Crystal record: B5N3As2 (Amm2)

This crystal was derived from B5N3P2 (Cm; itself made from BN by substitution) by replacing P by As.

The DFT code relaxed the cell in r2SCAN, with the DFT code's soft PAW datasets, plane waves to 500 eV, Gaussian smearing of 0.1 eV. A copy was also relaxed with the hybrid HSE06 and PBEsol.

Computing times, on virtual CPUs of a shared Intel Xeon server
Method | k-points | One run
r2SCAN | 11×9×11 | 3 min on 2 CPUs
PBEsol | 11×9×11 | 4.1 min on 2 CPUs
HSE06 | 10×9×10 | 4 min on 12 CPUs
One run is the wall time to compute the 10-atom cell from scratch, at fixed geometry with those k-points, plus any analysis of its bands, orbitals and charges, which differs between methods.

A machine-learned potential finds that this structure, once disturbed, distorts and gains at least 128 meV per atom. HSE06 tends to make a metal's bands too wide and its moments too large, so a GGA is often nearer to measurement. The density of states is a broadened average over interpolated bands, and can be 20% or more from the value at the Fermi level itself. The k-mesh alone can make changes of about 3% in the density of states, so its trend here is hardly resolved.

data_B5N3As2
_symmetry_space_group_name_H-M 'Amm2'
_symmetry_Int_Tables_number 38
_cell_length_a 3.445
_cell_length_b 2.676
_cell_length_c 23.661
_cell_angle_alpha 90
_cell_angle_beta 90
_cell_angle_gamma 90
loop_
_atom_site_label
_atom_site_fract_x
_atom_site_fract_y
_atom_site_fract_z
B1 0.5 0 0.9985
B2 0.5 0 0.4084
B3 0.5 0 0.8184
B4 0 0 0.209
B5 0.5 0 0.5893
N1 0.5 0 0.8784
N2 0.5 0 0.0588
N3 0.5 0 0.4688
As1 0.5 0 0.2581
As2 0 0 0.6447

Property | r2SCAN | HSE06 | PBEsol
Formation energy (eV/atom) | −0.339 | −0.289 | −0.328
Volume per atom (Å³) | 10.91 | 10.87 | 10.84
Bulk modulus (GPa) | n/a | n/a | 139
Density of states within 0.4 eV of E_F (states/eV per atom) | 0.12 | 0.11 | 0.13
Shear modulus (GPa) | n/a | n/a | 59

It has no band gap in r2SCAN. It has none in HSE06 either.

At 0 K, r2SCAN finds no imaginary vibration at the zone centre, though the machine-learned potential PET-OMAD-S finds almost no stiffness against one strain.